Relaxed structures: AlP

In AlP, one Al atom in 18 was replaced by Mg, Sn or Pb. All runs used one cell of 36 atoms, in which the atoms and the lattice relaxed.

Mg substituting for Al in AlP (P63mc), 1 in 18, relaxed in PBEsol (GPAW):
{"group": "R3m", "cell": {"a": 11.635, "c": 19.083}, "sites": [["Al", "3a", 0, 0, 0.2218], ["Al", "3a", 0, 0, 0.5558], ["Al", "9b", 0.2211, 0.4423, 0.3881], ["Al", "9b", 0.2216, 0.1108, 0.0572], ["Al", "9b", 0.2221, 0.4442, 0.0554], ["Al", "18c", 0.0002, 0.3347, 0.222], ["Mg", "3a", 0, 0, 0.8891], ["P", "3a", 0, 0, 0.0195], ["P", "3a", 0, 0, 0.3472], ["P", "3a", 0, 0, 0.6808], ["P", "9b", 0.2174, 0.4347, 0.5111], ["P", "9b", 0.2216, 0.4431, 0.8486], ["P", "9b", 0.2221, 0.4442, 0.1805], ["P", "18c", 0.0012, 0.3344, 0.6802]]}

Sn substituting for Al in AlP (P63mc), 1 in 18, relaxed in PBEsol (GPAW):
{"group": "R3m", "cell": {"a": 11.684, "c": 18.971}, "sites": [["Al", "3a", 0, 0, 0.221], ["Al", "3a", 0, 0, 0.5567], ["Al", "9b", 0.2206, 0.4412, 0.7226], ["Al", "9b", 0.221, 0.4421, 0.3865], ["Al", "9b", 0.2212, 0.1106, 0.3889], ["Al", "18c", 0.001, 0.3368, 0.8891], ["P", "3a", 0, 0, 0.0213], ["P", "3a", 0, 0, 0.3469], ["P", "3a", 0, 0, 0.6828], ["P", "9b", 0.2145, 0.4289, 0.5116], ["P", "9b", 0.2213, 0.1106, 0.5144], ["P", "9b", 0.2219, 0.4438, 0.8477], ["P", "18c", 0.0001, 0.3344, 0.6807], ["Sn", "3a", 0, 0, 0.8872]]}

Pb substituting for Al in AlP (P63mc), 1 in 18, spin-polarized, relaxed in PBEsol (GPAW):
{"group": "R3m", "cell": {"a": 11.695, "c": 19.106}, "sites": [["Al", "3a", 0, 0, 0.2209], ["Al", "3a", 0, 0, 0.5564], ["Al", "9b", 0.2204, 0.4409, 0.7244], ["Al", "9b", 0.2205, 0.441, 0.3857], ["Al", "9b", 0.2215, 0.1108, 0.389], ["Al", "18c", 0.0029, 0.3336, 0.2224], ["P", "3a", 0, 0, 0.0275], ["P", "3a", 0, 0, 0.3467], ["P", "3a", 0, 0, 0.6821], ["P", "9b", 0.2104, 0.4207, 0.5089], ["P", "9b", 0.2213, 0.4426, 0.8487], ["P", "9b", 0.2216, 0.1108, 0.5141], ["P", "18c", 0.0008, 0.3324, 0.0135], ["Pb", "3a", 0, 0, 0.8883]]}
